Relaxed structures: NiMoO4

The amount of Ca in NiMoO4 was varied, by putting it in place of one Mo atom in cells of 48 and 24 atoms. In each cell the atoms and the lattice relaxed.

Ca substituting for Mo in NiMoO4 (P2/c), 12.5% Ca, spin-polarized, not the ground state, relaxed in r2SCAN:
{"group": "C2", "cell": {"a": 13.255, "b": 11.227, "c": 9.102, "beta": 132.14}, "sites": [["Ca", "2a", 0, 0.7335, 0], ["Mo", "2a", 0, 0.2155, 0], ["Mo", "2b", 0, 0.2096, 0.5], ["Mo", "2b", 0, 0.7167, 0.5], ["Mo", "4c", 0.2337, 0.5454, 0.2215], ["Mo", "4c", 0.2447, 0.0261, 0.2459], ["Ni", "4c", 0.0028, 0.4506, 0.7482], ["Ni", "4c", 0.0114, 0.9528, 0.2791], ["Ni", "4c", 0.2459, 0.2953, 0.9982], ["Ni", "4c", 0.249, 0.3088, 0.4856], ["O", "4c", 0.0777, 0.3114, 0.7069], ["O", "4c", 0.0795, 0.8125, 0.709], ["O", "4c", 0.0804, 0.0652, 0.696], ["O", "4c", 0.0833, 0.311, 0.2143], ["O", "4c", 0.0908, 0.0705, 0.2066], ["O", "4c", 0.0926, 0.56, 0.2071], ["O", "4c", 0.0965, 0.5666, 0.7033], ["O", "4c", 0.1012, 0.838, 0.2661], ["O", "4c", 0.1564, 0.1749, 0.0475], ["O", "4c", 0.1603, 0.6817, 0.5485], ["O", "4c", 0.1606, 0.9291, 0.0343], ["O", "4c", 0.1623, 0.1843, 0.5504], ["O", "4c", 0.1685, 0.4363, 0.5348], ["O", "4c", 0.1693, 0.939, 0.5522], ["O", "4c", 0.1697, 0.4309, 0.036], ["O", "4c", 0.1852, 0.6718, 0.0602]]}

Ca substituting for Mo in NiMoO4 (P2/c), 12.5% Ca, spin-polarized, not the ground state, relaxed in PBEsol:
{"group": "C2", "cell": {"a": 13.181, "b": 11.123, "c": 8.991, "beta": 131.84}, "sites": [["Ca", "2a", 0, 0.7324, 0], ["Mo", "2a", 0, 0.2139, 0], ["Mo", "2b", 0, 0.2068, 0.5], ["Mo", "2b", 0, 0.7138, 0.5], ["Mo", "4c", 0.2342, 0.5464, 0.2238], ["Mo", "4c", 0.2445, 0.0276, 0.2465], ["Ni", "4c", 0.0029, 0.4487, 0.7483], ["Ni", "4c", 0.0101, 0.9518, 0.2764], ["Ni", "4c", 0.2467, 0.2969, 0.9987], ["Ni", "4c", 0.2474, 0.3088, 0.4853], ["O", "4c", 0.0792, 0.8125, 0.7116], ["O", "4c", 0.0794, 0.3121, 0.7104], ["O", "4c", 0.0803, 0.0662, 0.697], ["O", "4c", 0.0822, 0.3122, 0.2145], ["O", "4c", 0.0886, 0.0701, 0.2063], ["O", "4c", 0.0904, 0.5586, 0.2066], ["O", "4c", 0.0935, 0.5651, 0.7006], ["O", "4c", 0.103, 0.8395, 0.2641], ["O", "4c", 0.1595, 0.1759, 0.0495], ["O", "4c", 0.1615, 0.9293, 0.0324], ["O", "4c", 0.1627, 0.6823, 0.5499], ["O", "4c", 0.1634, 0.184, 0.5502], ["O", "4c", 0.1674, 0.435, 0.5307], ["O", "4c", 0.1677, 0.9395, 0.5519], ["O", "4c", 0.1693, 0.4305, 0.0333], ["O", "4c", 0.1854, 0.6738, 0.0585]]}

Ca substituting for Mo in NiMoO4 (P2/c), 25% Ca, spin-polarized, not the ground state, relaxed in r2SCAN:
24
Lattice="-4.3227 0 -4.9984 4.6919 0 -5.2101 4.5073 -5.4513 -0.1059" pbc="T T T"
Mo 2.597 -3.604 -9.055
Ni 0.323 -0.674 -8.932
O 5.923 -4.769 -8.249
O 1.515 -2.086 -8.031
O -0.585 -0.503 -7.404
O 3.518 -3.407 -7.269
Ni 4.704 -4.685 -6.501
Mo 2.484 -1.804 -6.433
O 1.259 -0.668 -5.674
O 1.45 -3.407 -5.598
O 5.808 -3.484 -5.484
O -3.461 -0.503 -5.251
O 8.06 -4.769 -4.829
O 3.454 -2.086 -4.835
O 3.566 -4.898 -4.74
O -1.052 -2.149 -4.37
Mo 2.372 -3.604 -3.811
Ni 0.138 -0.777 -3.828
O 1.329 -2.149 -3.287
O 5.726 -4.898 -3.128
O 3.483 -3.484 -2.384
O -0.983 -0.668 -1.983
Ni 4.587 -4.685 -1.368
Ca 2.3 -1.654 -1.329

Ca substituting for Mo in NiMoO4 (P2/c), 25% Ca, spin-polarized, not the ground state, relaxed in PBEsol:
24
Lattice="-4.2933 0 -4.9953 4.6403 0 -5.1899 4.4668 -5.4299 -0.0973" pbc="T T T"
Mo 2.548 -3.576 -9.026
Ni 0.304 -0.668 -8.912
O 5.847 -4.757 -8.216
O 1.472 -2.07 -8.024
O -0.607 -0.496 -7.397
O 3.487 -3.39 -7.243
Ni 4.653 -4.671 -6.478
Mo 2.45 -1.824 -6.414
O 1.226 -0.664 -5.658
O 1.414 -3.39 -5.585
O 5.737 -3.485 -5.469
O -3.426 -0.496 -5.238
O 7.987 -4.757 -4.808
O 3.429 -2.07 -4.805
O 3.528 -4.88 -4.734
O -1.042 -2.132 -4.366
Mo 2.352 -3.576 -3.803
Ni 0.13 -0.768 -3.819
O 1.302 -2.132 -3.273
O 5.666 -4.88 -3.1
O 3.457 -3.485 -2.364
O -0.965 -0.664 -1.981
Ni 4.541 -4.671 -1.355
Ca 2.277 -1.661 -1.322

Ca substituting for Mo in NiMoO4 (P2/c), 25% Ca, spin-polarized, not the ground state, relaxed in HSE06:
24
Lattice="-4.3297 0 -4.9922 4.7273 0 -5.2276 4.5285 -5.4279 -0.1177" pbc="T T T"
Mo 2.639 -3.583 -9.072
Ni 0.348 -0.667 -8.942
O 5.99 -4.74 -8.303
O 1.564 -2.095 -8.026
O -0.543 -0.507 -7.397
O 3.543 -3.407 -7.285
Ni 4.741 -4.661 -6.516
Mo 2.513 -1.788 -6.446
O 1.299 -0.669 -5.711
O 1.483 -3.407 -5.607
O 5.865 -3.462 -5.485
O -3.489 -0.507 -5.26
O 3.462 -2.095 -4.866
O 8.092 -4.74 -4.825
O 3.598 -4.882 -4.735
O -1.063 -2.137 -4.357
Mo 2.386 -3.583 -3.821
Ni 0.149 -0.768 -3.832
O 1.361 -2.137 -3.308
O 5.757 -4.882 -3.165
O 3.49 -3.462 -2.415
O -1.001 -0.669 -1.954
Ni 4.614 -4.661 -1.385
Ca 2.314 -1.627 -1.336
